Relaxed structures: Sn3Ge5

A uniaxial stress strained Sn3Ge5 along [11-20]. Positive strain is tensile. The atoms and the rest of the lattice relaxed, so that the only stress is the imposed one.

Sn3Ge5 (P3m1), relaxed in PBEsol (GPAW):
{"group": "P3m1", "cell": {"a": 4.226, "c": 14.027}, "sites": [["Ge", "1a", 0, 0, 0.6065], ["Ge", "1a", 0, 0, 0.8887], ["Ge", "1b", "1/3", "2/3", 0.3514], ["Ge", "1c", "2/3", "1/3", 0.6586], ["Ge", "1c", "2/3", "1/3", 0.8368], ["Sn", "1a", 0, 0, 0.0761], ["Sn", "1a", 0, 0, 0.418], ["Sn", "1b", "1/3", "2/3", 0.1639]]}

Sn3Ge5 (P3m1), +0.75% uniaxial strain along [11-20], relaxed in PBEsol (GPAW):
{"group": "Cm", "cell": {"a": 7.298, "b": 4.258, "c": 14.006, "beta": 90.0}, "sites": [["Ge", "2a", 0.1652, 0.5, 0.837], ["Ge", "2a", 0.1654, 0.5, 0.6585], ["Ge", "2a", 0.335, 0, 0.3515], ["Ge", "2a", 0.4998, 0.5, 0.8885], ["Ge", "2a", 0.4999, 0.5, 0.6067], ["Sn", "2a", 0.0003, 0, 0.4179], ["Sn", "2a", 0.3347, 0, 0.1637], ["Sn", "2a", 0.4997, 0.5, 0.0763]]}

Sn3Ge5 (P3m1), +1.5% uniaxial strain along [11-20], relaxed in PBEsol (GPAW):
{"group": "Cm", "cell": {"a": 7.277, "b": 4.289, "c": 13.985, "beta": 90.0}, "sites": [["Ge", "2a", 0.1638, 0.5, 0.8371], ["Ge", "2a", 0.1642, 0.5, 0.6584], ["Ge", "2a", 0.3366, 0, 0.3517], ["Ge", "2a", 0.4996, 0.5, 0.8883], ["Ge", "2a", 0.4997, 0.5, 0.6069], ["Sn", "2a", 0.0007, 0, 0.4178], ["Sn", "2a", 0.336, 0, 0.1635], ["Sn", "2a", 0.4994, 0.5, 0.0764]]}

Sn3Ge5 (P3m1), +2.25% uniaxial strain along [11-20], relaxed in PBEsol (GPAW):
{"group": "Cm", "cell": {"a": 7.257, "b": 4.321, "c": 13.963, "beta": 90.0}, "sites": [["Ge", "2a", 0.1626, 0.5, 0.1627], ["Ge", "2a", 0.1629, 0.5, 0.3418], ["Ge", "2a", 0.3382, 0, 0.6482], ["Ge", "2a", 0.4994, 0.5, 0.1119], ["Ge", "2a", 0.4995, 0.5, 0.3929], ["Sn", "2a", 0.001, 0, 0.5824], ["Sn", "2a", 0.3373, 0, 0.8367], ["Sn", "2a", 0.4991, 0.5, 0.9234]]}

Sn3Ge5 (P3m1), +2.25% uniaxial strain along [11-20], other dimensions held, relaxed in PBEsol (GPAW):
{"group": "Cm", "cell": {"a": 7.319, "b": 4.321, "c": 14.027, "beta": 90.0}, "sites": [["Ge", "2a", 0.1638, 0.5, 0.8373], ["Ge", "2a", 0.1641, 0.5, 0.6583], ["Ge", "2a", 0.3367, 0, 0.3517], ["Ge", "2a", 0.4996, 0.5, 0.8884], ["Ge", "2a", 0.4997, 0.5, 0.6069], ["Sn", "2a", 0.0007, 0, 0.4175], ["Sn", "2a", 0.3361, 0, 0.1631], ["Sn", "2a", 0.4993, 0.5, 0.0768]]}
